HfTiNbSn (P4mm)

The starting structure is a calculated one from the Alexandria database (agm005210075).

Method
Structure relaxed by r2SCAN in our DFT code. Relaxed separately: the hybrid HSE06 (our DFT code).

Computing times, on virtual CPUs of a shared AMD EPYC server
Method | k-points | One run
r2SCAN (our DFT code) | 10×10×6 | 55 s on 1 CPU
r2SCAN+SOC (our DFT code) | 10×10×6 | 1.9 min on 1 CPU
MS0 (VASP) | 10×10×6 | not given
HSE06 (our DFT code) | 8×8×5 | 71 s on 2 CPUs
HISS+SOC (our DFT code) | 8×8×5 | 2.6 min on 8 CPUs
RPA@r2SCAN (VASP) | n/a | not given
PBEsol+DMFT (w2dynamics) | 16×16×8 | not given
One run is the wall time to compute the 4-atom cell from scratch, at fixed geometry with those k-points, plus any analysis of its bands, orbitals and charges, which differs between methods. The RPA's time for a cell covers about twenty starts of its program, on the primitive cell and several k-meshes, which count as one run. DMFT's k-points and times are for primitive cells, which can have fewer atoms, and one run covers its bands and all the iterations of its loop.

The plasma energy is the unscreened one, from the bands' slopes on the Fermi surface, which was sampled on a fine grid of its own, and not on the k-mesh. It is not the plasmon's energy, which is shifted by transitions between bands. Among metals that have been measured, Drude fits to optical data mostly come within 10% of such values for simple and noble metals. They are up to about 40% lower for transition metals and their compounds, and lower still for strongly correlated ones. The mean over directions is a root mean square. Spin-orbit coupling can matter with Hf: in tests on metals with 5d elements, it lowered the plasma energy by 5% typically and 17% at most. The resistivity is only the part that phonons cause in a perfect, ordered crystal, by the Boltzmann equation with harmonic phonons and no thermal expansion. In tests, half of 74 compounds measured 1.1 to 2 times r2SCAN's value, or 1.2 to 2.1 times PBEsol's, in part from their defects. A quarter measured more, carbides often several times as much, and a few about a third less than was computed. Spin-orbit coupling is left out, and can matter with Hf: in tests with Ta, W, Re, Ir and Pt, leaving it out put the resistivity 4 to 36% low. The mean over directions is the inverse of the mean conductivity, and is near a polycrystal's value. HSE06 tends to make a metal's bands too wide and its moments too large, so a GGA is often nearer to measurement.

Properties
Method | Formation energy (eV/atom) | Volume per atom (Å³) | Resistivity from phonons at 300 K (mean over directions), in μΩ cm | Drude plasma energy (mean over directions), in eV
r2SCAN | −0.283 | 19.51 | 35.1 | 3.88
HSE06 | −0.290 | 19.46 | n/a | n/a

It has no band gap in r2SCAN, and the states at the Fermi level are mainly Ti d, Nb d and Hf d. It has none in HSE06 or HISS+SOC either. BLYP in the program VASP disagrees on the formation energy, giving −0.143 eV/atom. Dynamical mean-field theory (PBEsol+DMFT in w2dynamics; U = 3 eV and J = 0.48 eV on Nb d; U = 3.7 eV and J = 0.57 eV on Ti d) describes the paramagnet at 600 K. Such results depend on U and J. The paramagnet is a Fermi liquid. It has a mass enhancement of 1.1 and no large unscreened d moment.

Stability
At 0 K, r2SCAN finds no imaginary vibration in a supercell of 128 atoms. The RPA's numerical error is about 5 meV per atom in a crystal with a clear gap and 15 in one without, or at times three times that, so it doesn't resolve smaller differences. In RPA@r2SCAN (VASP), at the r2SCAN geometry, this crystal's formation energy from the elements is −0.289 eV/atom.

Structure
The crystal is tetragonal (P4mm). Its primitive cell in fractional coordinates:
a, b, c = 3.516, 3.516, 6.313 Å; α, β, γ = 90°, 90°, 90°
Ti 0 0 0.4718
Nb 0.5 0.5 0.2435
Sn 0.5 0.5 0.7219
Hf 0 0 0.9996